Crystal record: Al4Ta3C6 (R-3m)

Al4Ta3C6 was derived from Al4Hf3C6 (R-3m) by replacing Hf by Ta.

Method
The geometry is from PBEsol (420 eV cutoff) under symmetry constraints. Values from the machine-learned potential PET-OMAD-S and r2SCAN follow a separate relaxation.

Computing times, on virtual CPUs of a shared Intel Xeon (Granite Rapids) server
Method | k-points | One run
PBEsol | 11×11×11 | 2.7 min on 1 CPU
r2SCAN | 11×11×11 | 2.8 min on 2 CPUs
PET-OMAD-S | n/a | under 1 s on 1 CPU
One run is the wall time to compute the 13-atom cell from scratch, at fixed geometry with those k-points, plus any analysis of its bands, orbitals and charges, which differs between methods.

The density of states is a broadened average over interpolated bands, and can be 20% or more from the value at the Fermi level itself. The formation energy's elemental references include diamond-cubic C.

Structure
The crystal is trigonal (R-3m). Its primitive cell in POSCAR format:
Al4Ta3C6
1.0
-3.239 0 0
-1.6195 -2.8051 0
-1.6195 0.935 15.8797
C Al Ta
6 4 3
Direct
0.3863 0.3068 0.9205
0.6131 0.1934 0.5803
0.8401 0.08 0.2399
0.6137 0.6932 0.0795
0.1599 0.92 0.7601
0.3869 0.8066 0.4197
0.5325 0.2337 0.7012
0.2942 0.8529 0.5586
0.4675 0.7663 0.2988
0.7058 0.1471 0.4414
0.7694 0.6153 0.8459
0.2306 0.3847 0.1541
0 0 0

Properties
Property | PBEsol | PET-OMAD-S | r2SCAN
Formation energy (eV/atom) | −0.313 | −0.327 | −0.431
Volume per atom (Å³) | 11.10 | 11.12 | 11.18
Bulk modulus (GPa) | 233 | 221 | n/a
Density of states within 0.4 eV of E_F (states/eV per atom) | 0.21 | n/a | 0.19
Shear modulus (GPa) | 148 | 137 | n/a

It has no band gap in PBEsol, and the states at the Fermi level are mainly Ta d and C p.

Stability
At 0 K, PET-OMAD-S finds no imaginary vibration in a supercell of 52 atoms.